Monoclinic NiAg3Al3 from first principles

NiAg3Al3 was built from NiCu3Al3 (Cm; itself made from Al by substitution) by replacing Cu by Ag.

We optimised the atoms and lattice with plane-wave PBEsol in VASP, keeping the symmetry. For comparison we relaxed it with the machine-learned potential PET-OMat-S.

Computing times, on virtual CPUs of a shared server
Method | k-points | One run
PBEsol (VASP) | 11×11×5 | 2.7 min on 2 CPUs
rSCAN (VASP) | 11×11×5 | 8 min on 4 CPUs
PET-OMat-S | n/a | under 1 s on 1 CPU
One run is the wall time to compute the 7-atom cell from scratch, at fixed geometry with those k-points, plus any analysis of its bands, orbitals and charges, which differs between methods.

The cell's proportions changed by 28% as it relaxed. The density of states is a broadened average over interpolated bands, and can be 20% or more from the value at the Fermi level itself. The properties listed below are for a state with no moment on Ni.

Property | PBEsol | PET-OMat-S
Formation energy (eV/atom) | −0.216 | −0.186
Volume per atom (Å³) | 14.87 | 15.51
Bulk modulus (GPa) | n/a | 101
Density of states at E_F (states/eV per atom) | 0.24 | n/a

It has no band gap in PBEsol. The force field EAM has no result, as it relaxes the crystal to another structure.

At 0 K, PET-OMat-S finds no imaginary vibration in a supercell of 56 atoms.

data_NiAg3Al3
_symmetry_space_group_name_H-M 'Cm'
_symmetry_Int_Tables_number 8
_cell_length_a 10.466
_cell_length_b 2.949
_cell_length_c 6.861
_cell_angle_alpha 90
_cell_angle_beta 100.49
_cell_angle_gamma 90
loop_
_atom_site_label
_atom_site_fract_x
_atom_site_fract_y
_atom_site_fract_z
Al1 0.1482 0 0.3845
Al2 0.2738 0 0.89
Al3 0.4127 0 0.2903
Ni1 0.7353 0 0.1552
Ag1 0.0092 0 0.0079
Ag2 0.5773 0 0.6776
Ag3 0.8435 0 0.5945